Relaxed structures: Pd2AgSn2

In Pd2AgSn2, every Pd atom was replaced by Ni, Cu or Au. Each began in the structure of Pd2AgSn2, and the atoms and the lattice relaxed within its symmetry.

Pd2AgSn2 (P3m1), relaxed in RPBE (VASP):
{"group": "P3m1", "cell": {"a": 4.541, "c": 5.781}, "sites": [["Ag", "1b", "1/3", "2/3", 0.9831], ["Pd", "1b", "1/3", "2/3", 0.4948], ["Pd", "1c", "2/3", "1/3", 0.2175], ["Sn", "1a", 0, 0, 0.3258], ["Sn", "1c", "2/3", "1/3", 0.7288]]}

Pd2AgSn2 (P3m1), relaxed in PBE (SIESTA):
{"group": "P3m1", "cell": {"a": 4.54, "c": 5.722}, "sites": [["Ag", "1b", "1/3", "2/3", 0.9861], ["Pd", "1b", "1/3", "2/3", 0.4955], ["Pd", "1c", "2/3", "1/3", 0.2173], ["Sn", "1a", 0, 0, 0.322], ["Sn", "1c", "2/3", "1/3", 0.7291]]}

Ni2AgSn2 (P3m1), relaxed in RPBE (VASP):
{"group": "P3m1", "cell": {"a": 4.358, "c": 5.476}, "sites": [["Ag", "1b", "1/3", "2/3", 0.9857], ["Ni", "1b", "1/3", "2/3", 0.487], ["Ni", "1c", "2/3", "1/3", 0.2355], ["Sn", "1a", 0, 0, 0.3159], ["Sn", "1c", "2/3", "1/3", 0.726]]}

Ni2AgSn2 (P3m1), relaxed in PBE (SIESTA):
{"group": "P3m1", "cell": {"a": 4.339, "c": 5.431}, "sites": [["Ag", "1b", "1/3", "2/3", 0.9863], ["Ni", "1b", "1/3", "2/3", 0.4856], ["Ni", "1c", "2/3", "1/3", 0.2366], ["Sn", "1a", 0, 0, 0.3139], ["Sn", "1c", "2/3", "1/3", 0.7276]]}

Cu2AgSn2 (P3m1), relaxed in RPBE (VASP):
{"group": "P3m1", "cell": {"a": 4.541, "c": 5.598}, "sites": [["Ag", "1b", "1/3", "2/3", 0.9946], ["Cu", "1b", "1/3", "2/3", 0.5022], ["Cu", "1c", "2/3", "1/3", 0.2221], ["Sn", "1a", 0, 0, 0.3024], ["Sn", "1c", "2/3", "1/3", 0.7287]]}

Cu2AgSn2 (P3m1), relaxed in PBE (SIESTA):
{"group": "P3m1", "cell": {"a": 4.512, "c": 5.526}, "sites": [["Ag", "1b", "1/3", "2/3", 0.9923], ["Cu", "1b", "1/3", "2/3", 0.4945], ["Cu", "1c", "2/3", "1/3", 0.2317], ["Sn", "1a", 0, 0, 0.298], ["Sn", "1c", "2/3", "1/3", 0.7335]]}

Au2AgSn2 (P3m1), relaxed in RPBE (VASP):
{"group": "P3m1", "cell": {"a": 4.724, "c": 6.2}, "sites": [["Ag", "1b", "1/3", "2/3", 0.0154], ["Au", "1b", "1/3", "2/3", 0.5471], ["Au", "1c", "2/3", "1/3", 0.1599], ["Sn", "1a", 0, 0, 0.3239], ["Sn", "1c", "2/3", "1/3", 0.7037]]}

Au2AgSn2 (P3m1), relaxed in PBE (SIESTA):
{"group": "P3m1", "cell": {"a": 4.726, "c": 6.013}, "sites": [["Ag", "1b", "1/3", "2/3", 0.0108], ["Au", "1b", "1/3", "2/3", 0.5309], ["Au", "1c", "2/3", "1/3", 0.1782], ["Sn", "1a", 0, 0, 0.3198], ["Sn", "1c", "2/3", "1/3", 0.7104]]}

Au2AgSn2 (P3m1), held on the lattice of Pd2AgSn2, relaxed in PBEsol (GPAW):
{"group": "P3m1", "cell": {"a": 4.431, "c": 5.605}, "sites": [["Ag", "1b", "1/3", "2/3", 0.0049], ["Au", "1b", "1/3", "2/3", 0.528], ["Au", "1c", "2/3", "1/3", 0.1854], ["Sn", "1a", 0, 0, 0.3146], ["Sn", "1c", "2/3", "1/3", 0.7171]]}

Au2AgSn2 (P3m1), held on the lattice of Pd2AgSn2, relaxed in RPBE (VASP):
{"group": "P3m1", "cell": {"a": 4.541, "c": 5.781}, "sites": [["Ag", "1b", "1/3", "2/3", 0.0066], ["Au", "1b", "1/3", "2/3", 0.5318], ["Au", "1c", "2/3", "1/3", 0.1783], ["Sn", "1a", 0, 0, 0.321], ["Sn", "1c", "2/3", "1/3", 0.7123]]}

Au2AgSn2 (P3m1), held on the lattice of Pd2AgSn2, relaxed in PBE (SIESTA):
{"group": "P3m1", "cell": {"a": 4.54, "c": 5.722}, "sites": [["Ag", "1b", "1/3", "2/3", 0.0038], ["Au", "1b", "1/3", "2/3", 0.5247], ["Au", "1c", "2/3", "1/3", 0.187], ["Sn", "1a", 0, 0, 0.3182], ["Sn", "1c", "2/3", "1/3", 0.7164]]}
